Orthorhombic Hf2Ti2PdCu from first principles

Hf2Ti2PdCu was modelled from Hf4PdCu (Cmmm) by making a 2 + 2 superlattice of Hf and Ti (001) planes ({110} on the underlying tetragonal axes).

How was it computed?
r2SCAN: meta-GGA DFT (VASP), gave the structure
PBEsol: plane-wave DFT (GPAW), relaxed for itself
MACE-MPA-0: machine-learned potential, relaxed for itself

Computing times, on virtual CPUs of a shared Intel Xeon server
Method | k-points | One run
r2SCAN (VASP) | 8×8×4 | not given
r2SCAN (GPAW) | 8×8×4 | 18 min on 8 CPUs
PBEsol (GPAW) | 8×8×4 | 4.7 min on 8 CPUs
MACE-MPA-0 | n/a | under 1 s on 1 CPU
PBEsol+DMFT (w2dynamics) | 8×8×4 | not given
One run is the wall time to compute the 12-atom cell from scratch, at fixed geometry with those k-points, plus any analysis of its bands, orbitals and charges, which differs between methods. DMFT's k-points and times are for primitive cells, which can have fewer atoms, and one run covers its bands and all the iterations of its loop.

The density of states is a broadened average over interpolated bands, and can be 20% or more from the value at the Fermi level itself.

Where are the atoms?
The crystal is orthorhombic (Cmm2). Its primitive cell in POSCAR format:
Hf2Ti2PdCu
1.0
1.6106 -4.0315 0
-5.9579 -0.0428 0
0 0 -8.6367
Cu Pd Ti Hf
2 2 4 4
Direct
0.5 0 0.7631
0.5 0 0.227
0 0 0.9861
0 0 0.5256
0.6637 0.3275 0.9937
0.3363 0.6725 0.9937
0.8342 0.6684 0.757
0.1658 0.3316 0.757
0.6558 0.3117 0.5053
0.3442 0.6883 0.5053
0.843 0.6859 0.243
0.157 0.3141 0.243

What is known of its stability?
At 0 K, MACE-MPA-0 finds no imaginary vibration in a supercell of 48 atoms.

What does the calculation predict?
Method | Formation energy (eV/atom) | Volume per atom (Å³) | Bulk modulus (GPa) | Density of states within 0.4 eV of E_F (states/eV per atom)
r2SCAN | −0.294 | 17.34 | n/a | 0.63
PBEsol | −0.291 | 16.99 | n/a | 0.68
MACE-MPA-0 | −0.275 | 17.54 | 122 | n/a

It has no band gap in r2SCAN. Dynamical mean-field theory (PBEsol+DMFT in w2dynamics; U = 5.1 eV and J = 0.7 eV on Pd d; U = 3.7 eV and J = 0.57 eV on Ti d) describes the paramagnet at 600 K. Such results depend on U and J. The paramagnet is a Fermi liquid. It has a mass enhancement of 1.1 and no large unscreened d moment.